Relaxed structures: Ti4CrNi3

In Ti4CrNi3, every Ni atom was replaced by Fe, Cu or Pt. Each began in the structure of Ti4CrNi3, and the atoms and the lattice relaxed within its symmetry.

Ti4CrPt3 (P4/mmm), held on the lattice of Ti4CrNi3, relaxed in PBEsol (GPAW):
{"group": "P4/mmm", "cell": {"a": 2.971, "c": 11.929}, "sites": [["Cr", "1c", 0.5, 0.5, 0], ["Pt", "1d", 0.5, 0.5, 0.5], ["Pt", "2h", 0.5, 0.5, 0.2401], ["Ti", "2g", 0, 0, 0.1108], ["Ti", "2g", 0, 0, 0.3698]]}
